Relaxed structures: SnGe2SeTe2

In SnGe2SeTe2, every Sn atom was replaced by Mn, Cd or Pb. Each began in the structure of SnGe2SeTe2, and the atoms and the lattice relaxed within its symmetry.

SnGe2SeTe2 (P3m1), relaxed in r2SCAN+rVV10 (our DFT code):
{"group": "P3m1", "cell": {"a": 4.182, "c": 10.861}, "sites": [["Ge", "1a", 0, 0, 0.3322], ["Ge", "1b", "1/3", "2/3", 0.0013], ["Se", "1a", 0, 0, 0.817], ["Sn", "1c", "2/3", "1/3", 0.6842], ["Te", "1b", "1/3", "2/3", 0.4665], ["Te", "1c", "2/3", "1/3", 0.1358]]}

SnGe2SeTe2 (P3m1), relaxed in rVV10 (our DFT code):
{"group": "P3m1", "cell": {"a": 4.278, "c": 11.121}, "sites": [["Ge", "1a", 0, 0, 0.3327], ["Ge", "1b", "1/3", "2/3", 0.0005], ["Se", "1a", 0, 0, 0.8175], ["Sn", "1c", "2/3", "1/3", 0.6852], ["Te", "1b", "1/3", "2/3", 0.4665], ["Te", "1c", "2/3", "1/3", 0.1347]]}

SnGe2SeTe2 (P3m1), relaxed in LDA (VASP):
{"group": "P3m1", "cell": {"a": 4.152, "c": 10.41}, "sites": [["Ge", "1a", 0, 0, 0.3263], ["Ge", "1b", "1/3", "2/3", 0.9939], ["Se", "1a", 0, 0, 0.8252], ["Sn", "1c", "2/3", "1/3", 0.681], ["Te", "1b", "1/3", "2/3", 0.4714], ["Te", "1c", "2/3", "1/3", 0.1392]]}

SnGe2SeTe2 (P3m1), relaxed in SCAN+rVV10 (VASP):
{"group": "P3m1", "cell": {"a": 4.169, "c": 10.706}, "sites": [["Ge", "1a", 0, 0, 0.328], ["Ge", "1b", "1/3", "2/3", 0.001], ["Se", "1a", 0, 0, 0.8206], ["Sn", "1c", "2/3", "1/3", 0.6817], ["Te", "1b", "1/3", "2/3", 0.4661], ["Te", "1c", "2/3", "1/3", 0.1397]]}

MnGe2SeTe2 (P3m1), spin-polarized, not the ground state, relaxed in rVV10 (our DFT code):
{"group": "P3m1", "cell": {"a": 4.17, "c": 10.398}, "sites": [["Ge", "1a", 0, 0, 0.3374], ["Ge", "1b", "1/3", "2/3", 0.9849], ["Mn", "1c", "2/3", "1/3", 0.6848], ["Se", "1a", 0, 0, 0.7925], ["Te", "1b", "1/3", "2/3", 0.4971], ["Te", "1c", "2/3", "1/3", 0.1402]]}

MnGe2SeTe2 (P3m1), spin-polarized, not the ground state, relaxed in SCAN+rVV10 (VASP):
{"group": "P3m1", "cell": {"a": 4.084, "c": 10.009}, "sites": [["Ge", "1a", 0, 0, 0.3301], ["Ge", "1b", "1/3", "2/3", 0.9829], ["Mn", "1c", "2/3", "1/3", 0.6777], ["Se", "1a", 0, 0, 0.8024], ["Te", "1b", "1/3", "2/3", 0.4978], ["Te", "1c", "2/3", "1/3", 0.1461]]}

MnGe2SeTe2 (P3m1), spin-polarized, not the ground state, relaxed in LDA (CP2K):
{"group": "P3m1", "cell": {"a": 4.026, "c": 9.889}, "sites": [["Ge", "1a", 0, 0, 0.3296], ["Ge", "1b", "1/3", "2/3", 0.9776], ["Mn", "1c", "2/3", "1/3", 0.6779], ["Se", "1a", 0, 0, 0.8028], ["Te", "1b", "1/3", "2/3", 0.5036], ["Te", "1c", "2/3", "1/3", 0.1455]]}

CdGe2SeTe2 (P3m1), unstable to distortion according to a learned potential, relaxed in rVV10 (our DFT code):
{"group": "P3m1", "cell": {"a": 4.254, "c": 10.642}, "sites": [["Cd", "1c", "2/3", "1/3", 0.691], ["Ge", "1a", 0, 0, 0.3338], ["Ge", "1b", "1/3", "2/3", 0.9911], ["Se", "1a", 0, 0, 0.8041], ["Te", "1b", "1/3", "2/3", 0.4806], ["Te", "1c", "2/3", "1/3", 0.1364]]}

CdGe2SeTe2 (P3m1), unstable to distortion according to a learned potential, relaxed in SCAN+rVV10 (VASP):
{"group": "P3m1", "cell": {"a": 4.148, "c": 10.178}, "sites": [["Cd", "1c", "2/3", "1/3", 0.6824], ["Ge", "1a", 0, 0, 0.3254], ["Ge", "1b", "1/3", "2/3", 0.9869], ["Se", "1a", 0, 0, 0.8147], ["Te", "1b", "1/3", "2/3", 0.4842], ["Te", "1c", "2/3", "1/3", 0.1433]]}

CdGe2SeTe2 (P3m1), unstable to distortion according to a learned potential, relaxed in LDA (CP2K):
{"group": "P3m1", "cell": {"a": 4.119, "c": 9.991}, "sites": [["Cd", "1c", "2/3", "1/3", 0.6806], ["Ge", "1a", 0, 0, 0.3252], ["Ge", "1b", "1/3", "2/3", 0.9828], ["Se", "1a", 0, 0, 0.8176], ["Te", "1b", "1/3", "2/3", 0.4875], ["Te", "1c", "2/3", "1/3", 0.1433]]}

PbGe2SeTe2 (P3m1), relaxed in r2SCAN+rVV10 (our DFT code) (doubtful: two programs disagree under rVV10):
{"group": "P3m1", "cell": {"a": 4.216, "c": 10.923}, "sites": [["Ge", "1a", 0, 0, 0.3252], ["Ge", "1b", "1/3", "2/3", 0.0021], ["Pb", "1c", "2/3", "1/3", 0.6861], ["Se", "1a", 0, 0, 0.8282], ["Te", "1b", "1/3", "2/3", 0.4589], ["Te", "1c", "2/3", "1/3", 0.1366]]}

PbGe2SeTe2 (P3m1), relaxed in LDA (VASP):
{"group": "P3m1", "cell": {"a": 4.18, "c": 10.492}, "sites": [["Ge", "1a", 0, 0, 0.32], ["Ge", "1b", "1/3", "2/3", 0.9951], ["Pb", "1c", "2/3", "1/3", 0.6806], ["Se", "1a", 0, 0, 0.8359], ["Te", "1b", "1/3", "2/3", 0.4645], ["Te", "1c", "2/3", "1/3", 0.1409]]}

PbGe2SeTe2 (P3m1), relaxed in SCAN+rVV10 (VASP):
{"group": "P3m1", "cell": {"a": 4.201, "c": 10.813}, "sites": [["Ge", "1a", 0, 0, 0.3217], ["Ge", "1b", "1/3", "2/3", 0.0023], ["Pb", "1c", "2/3", "1/3", 0.6843], ["Se", "1a", 0, 0, 0.8306], ["Te", "1b", "1/3", "2/3", 0.4584], ["Te", "1c", "2/3", "1/3", 0.1396]]}
